Crystal record: ErZr2Ga4 (I4/mmm)

This crystal was built from ErTi2Ga4 (I4/mmm) by replacing Ti by Zr.

VASP relaxed the cell in PBEsol, with PBE PAW potentials (Ga_d, Zr_sv, Er), a 500 eV cutoff, Gaussian smearing of 0.1 eV. That geometry also served for r2SCAN (VASP). A copy was also relaxed with the machine-learned potential MACE-MPA-0.

Computing times, on virtual CPUs of a shared Intel Xeon server
Method | k-points | One run
PBEsol (VASP) | 9×9×9 | 21 min on 16 CPUs
r2SCAN (VASP) | 9×9×9 | 18 min on 8 CPUs
MACE-MPA-0 | n/a | under 1 s on 1 CPU
One run is the wall time to compute the 7-atom cell from scratch, at fixed geometry with those k-points, plus any analysis of its bands, orbitals and charges, which differs between methods.

A machine-learned potential finds that this structure, once disturbed, distorts and gains at least 6 meV per atom. In a related crystal, the formation energy and density of states at E_F still moved on a denser k-mesh. PBEsol: Without U the 4f levels lie too near the Fermi level. r2SCAN: Without U the 4f levels lie too near the Fermi level. The density of states is a broadened average over interpolated bands, and can be 20% or more from the value at the Fermi level itself. The spins were started parallel, and another order may lie lower.

The crystal is tetragonal (I4/mmm). Its primitive cell in extended XYZ format, in Å:
7
Lattice="-3.4119 3.4119 2.9116 3.4119 -3.4119 2.9116 3.4119 3.4119 -2.9116" pbc="T T T"
Zr 0 3.412 1.456
Zr 3.412 0 1.456
Ga 2.094 2.094 0
Ga 1.318 1.318 2.912
Ga 1.318 -1.318 2.912
Ga -1.318 1.318 2.912
Er 0 0 0

Formation energy (eV/atom): PBEsol gives −0.572, MACE-MPA-0 gives −0.587
Spin moment per atom (μB): PBEsol gives 0.37, r2SCAN gives 0.46
Volume per atom (Å³): PBEsol gives 19.37, MACE-MPA-0 gives 19.90
Density of states at E_F (states/eV per atom): PBEsol gives 1.70, r2SCAN gives 0.95

It has no band gap in PBEsol, and the states at the Fermi level are mainly Er f and Zr d.

At 0 K, MACE-MPA-0 finds it unstable, with imaginary vibration at the zone centre (down to 45i cm⁻¹).